Relaxed structures: PdIn

A uniaxial stress strained PdIn along [110]. Positive strain is tensile. The atoms and the rest of the lattice relaxed, so that the only stress is the imposed one.

PdIn (Pm-3m), -1% uniaxial strain along [110], relaxed in PBEsol (Quantum ESPRESSO):
{"group": "Cmmm", "cell": {"a": 4.542, "b": 4.587, "c": 3.269}, "sites": [["In", "2a", 0, 0, 0], ["Pd", "2c", 0, 0.5, 0.5]]}

PdIn (Pm-3m), -2% uniaxial strain along [110], relaxed in PBEsol (Quantum ESPRESSO):
{"group": "Cmmm", "cell": {"a": 4.496, "b": 4.578, "c": 3.303}, "sites": [["In", "2a", 0, 0, 0], ["Pd", "2c", 0, 0.5, 0.5]]}

PdIn (Pm-3m), -3% uniaxial strain along [110], relaxed in PBEsol (Quantum ESPRESSO):
{"group": "Cmmm", "cell": {"a": 4.45, "b": 4.548, "c": 3.357}, "sites": [["In", "2a", 0, 0, 0], ["Pd", "2c", 0, 0.5, 0.5]]}

PdIn (Pm-3m), -3% uniaxial strain along [110], other dimensions held, relaxed in PBEsol (Quantum ESPRESSO):
{"group": "Cmmm", "cell": {"a": 4.45, "b": 4.588, "c": 3.244}, "sites": [["In", "2a", 0, 0, 0], ["Pd", "2c", 0, 0.5, 0.5]]}
